Relaxed structures: Hg3SSe2

The amount of Cl in Hg3SSe2 was varied, by putting it in place of one Se atom in cells of 36 and 12 atoms. In each cell the atoms and the lattice relaxed.

Hg3SSe2 (Cmc21), relaxed in vdW-DF3-opt1 (Quantum ESPRESSO):
{"group": "Cmc2_1", "cell": {"a": 12.903, "b": 7.444, "c": 7.042}, "sites": [["Hg", "4a", 0, 0.1577, 0.998], ["Hg", "8b", 0.1621, 0.3282, 0.5174], ["S", "4a", 0, 0.1626, 0.6341], ["Se", "8b", 0.1647, 0.3315, 0.1367]]}

Hg3SSe2 (Cmc21), relaxed in r2SCAN+D3(BJ)-ATM (our DFT code):
{"group": "Cmc2_1", "cell": {"a": 12.881, "b": 7.429, "c": 7.022}, "sites": [["Hg", "4a", 0, 0.1576, 0.9982], ["Hg", "8b", 0.1621, 0.3284, 0.5175], ["S", "4a", 0, 0.1628, 0.6341], ["Se", "8b", 0.1648, 0.3314, 0.1365]]}

Cl substituting for Se in Hg3SSe2 (Cmc21), 8.33% Cl, relaxed in r2SCAN (our DFT code):
36
Lattice="0.0004 7.4876 7.0888 -6.4894 -3.7436 7.0882 6.4905 -3.7438 7.0892" pbc="T T T"
Hg 0.04 1.146 3.537
S 0.004 -1.229 4.543
Hg 0.056 6.305 7.008
Hg -0.231 -1.064 7.068
Hg 2.062 2.499 7.13
Hg -4.36 -1.299 7.192
Hg 4.623 -1.135 7.194
Hg -2.101 2.483 7.196
Se -2.147 -2.536 8.081
Cl 2.145 -2.484 8.066
S 0.011 1.244 8.061
Hg 0.022 1.203 10.639
Hg -4.4 1.293 10.663
Hg -2.099 -2.464 10.777
Hg 4.372 1.305 10.775
Hg -2.08 5.014 10.767
Hg 2.093 5.033 10.755
Hg 2.12 -2.466 11.02
Se -2.164 -5.002 11.643
Se 2.137 -5.037 11.572
Se 4.387 -1.256 11.575
Se -4.344 -1.238 11.561
S -0.001 -1.209 11.578
Se -2.157 2.467 11.56
Se 2.142 2.502 11.643
Hg -0.035 -1.188 14.182
Hg -2.131 2.43 14.218
Hg 2.122 2.181 14.283
S 0.026 -6.301 15.14
Se 2.139 -2.483 15.084
S -0.041 1.224 15.147
Se -2.197 -2.44 15.168
Se -4.348 1.261 15.17
Se 4.414 1.28 15.161
Hg -0.055 1.187 17.723
S 0.01 -1.222 18.641

Cl substituting for Se in Hg3SSe2 (Cmc21), 8.33% Cl, relaxed in PBEsol (our DFT code):
36
Lattice="0.0005 7.4706 6.9323 -6.4711 -3.7335 6.9298 6.4723 -3.7336 6.9309" pbc="T T T"
Hg 0.029 1.144 3.498
S 0.01 -1.227 4.41
Hg -0.203 -1.075 6.936
Hg 0.045 6.287 6.889
Hg -4.359 -1.304 7.042
Hg 4.575 -1.155 7.04
Hg -2.083 2.475 7.044
Hg 2.069 2.492 6.994
Cl 2.138 -2.476 7.822
Se -2.145 -2.529 7.881
S 0.017 1.243 7.858
Hg 0.01 1.194 10.437
Hg -4.387 1.292 10.454
Hg -2.097 -2.451 10.579
Hg 4.373 1.304 10.579
Hg -2.068 5.011 10.572
Hg 2.09 5.023 10.569
Hg 2.1 -2.451 10.837
Se -2.153 -4.988 11.336
Se 2.138 -5.022 11.275
Se -4.335 -1.231 11.27
S -0.015 -1.2 11.295
Se 4.372 -1.247 11.275
Se -2.154 2.468 11.271
Se 2.137 2.495 11.336
Hg -0.033 -1.174 13.895
Hg -2.123 2.425 13.925
Hg 2.112 2.219 13.969
Se 2.14 -2.478 14.717
S 0.018 -6.281 14.782
Se -2.186 -2.441 14.811
S -0.036 1.23 14.79
Se -4.335 1.258 14.816
Se 4.389 1.274 14.805
Hg -0.035 1.178 17.368
S 0.014 -1.219 18.204

Cl substituting for Se in Hg3SSe2 (Cmc21), 8.33% Cl, relaxed in HSE06 (our DFT code):
36
Lattice="0.0006 7.4924 7.0775 -6.4904 -3.7459 7.0765 6.492 -3.7461 7.0779" pbc="T T T"
Hg 0.02 1.167 3.539
S 0 -1.224 4.512
Hg -0.227 -1.059 7.032
Hg 0.046 6.303 7.024
Hg 4.617 -1.149 7.138
Hg 2.079 2.498 7.136
Hg -4.363 -1.302 7.199
Hg -2.098 2.482 7.201
Cl 2.146 -2.488 8.044
S 0.014 1.238 8.043
Se -2.138 -2.528 8.057
Hg 0.008 1.192 10.627
Hg -4.39 1.289 10.677
Hg -2.091 5.023 10.743
Hg -2.103 -2.458 10.752
Hg 4.388 1.299 10.752
Hg 2.094 5.037 10.758
Hg 2.112 -2.463 11.014
Se -4.348 -1.248 11.549
Se -2.151 2.479 11.549
Se -2.154 -5.005 11.589
Se 2.142 -5.03 11.565
Se 4.375 -1.252 11.566
S -0.008 -1.212 11.569
Se 2.144 2.496 11.59
Hg -0.03 -1.189 14.183
Hg 2.114 2.196 14.215
Hg -2.13 2.432 14.213
S 0.016 -6.296 15.113
Se -2.186 -2.464 15.135
Se 2.144 -2.487 15.075
S -0.028 1.228 15.12
Se -4.348 1.261 15.145
Se 4.391 1.281 15.128
Hg -0.024 1.182 17.702
S 0.01 -1.223 18.621

Cl substituting for Se in Hg3SSe2 (Cmc21), 25% Cl, relaxed in r2SCAN (our DFT code):
12
Lattice="-0.0019 0.0038 7.1036 0.0035 -7.5832 -0.004 6.5711 3.7886 0.0002" pbc="T T T"
Hg 2.143 -5.297 0.023
Hg 4.616 -1.196 0.027
Cl 2.166 -2.517 0.892
S 0.003 -6.347 0.959
Se 4.398 1.27 0.992
Hg 6.57 -2.607 3.555
Hg 4.453 1.312 3.709
Hg 2.132 -2.489 4.032
Se 2.17 -5.075 4.46
Se 4.414 -1.271 4.463
S 0.002 -1.229 4.486
Hg 6.371 2.695 7.049

Cl substituting for Se in Hg3SSe2 (Cmc21), 25% Cl, relaxed in PBEsol (our DFT code):
12
Lattice="0.001 0.0027 7.0286 0.0041 -7.5108 -0.0029 6.5055 3.7518 0.0023" pbc="T T T"
Hg 2.117 -5.222 0.036
Hg 4.549 -1.203 0.04
Cl 2.145 -2.49 0.913
S 6.508 -2.535 0.957
Se 4.354 1.257 0.98
Hg 6.506 -2.585 3.528
Hg 4.414 1.301 3.667
Hg 2.114 -2.467 3.929
Se 2.153 -5.027 4.416
Se 4.371 -1.258 4.419
S 0.007 -1.22 4.436
Hg 6.331 2.661 6.981

Cl substituting for Se in Hg3SSe2 (Cmc21), 25% Cl, relaxed in vdW-DF3-opt1 (Quantum ESPRESSO):
12
Lattice="0.0026 0.0021 7.0644 0.003 -7.5551 -0.0022 6.5444 3.775 0.0035" pbc="T T T"
Hg 2.134 -5.245 0.036
Hg 4.571 -1.21 0.04
Cl 2.153 -2.506 0.93
S 0.003 -6.323 0.958
Se 4.378 1.263 0.992
Hg 6.541 -2.603 3.546
Hg 4.443 1.315 3.7
Hg 2.133 -2.485 3.928
Se 2.161 -5.056 4.435
Se 4.396 -1.264 4.438
S 0.015 -1.229 4.46
Hg 6.368 2.672 7.023

Cl substituting for Se in Hg3SSe2 (Cmc21), 25% Cl, relaxed in r2SCAN+D3(BJ)-ATM (our DFT code):
12
Lattice="0.0001 0.0025 7.0584 0.0025 -7.5513 -0.0027 6.5433 3.7735 0.0014" pbc="T T T"
Hg 2.133 -5.263 0.03
Hg 4.587 -1.196 0.034
Cl 2.154 -2.504 0.917
S 0.002 -6.32 0.956
Se 4.38 1.266 0.989
Hg 6.541 -2.598 3.541
Hg 4.436 1.309 3.695
Hg 2.126 -2.481 3.953
Se 2.16 -5.051 4.431
Se 4.393 -1.267 4.434
S 0.008 -1.228 4.454
Hg 6.353 2.68 7.007

Cl substituting for Se in Hg3SSe2 (Cmc21), 25% Cl, relaxed in HSE06 (our DFT code) (doubtful: this method may have relaxed the cell to another structure than the given one):
12
Lattice="-0.0148 0.0123 7.2093 0.0034 -7.574 -0.0132 6.5621 3.7841 -0.0072" pbc="T T T"
Hg 2.144 -5.331 -0.008
Hg 4.646 -1.177 -0.004
Cl 2.173 -2.519 0.662
S 0.007 -6.339 0.974
Se 4.395 1.265 1.006
Hg 6.551 -2.594 3.569
Hg 4.432 1.316 3.726
Hg 2.109 -2.473 4.327
Se 2.157 -5.08 4.538
Se 4.414 -1.254 4.541
S 6.526 2.579 4.579
Hg 6.328 2.713 7.146
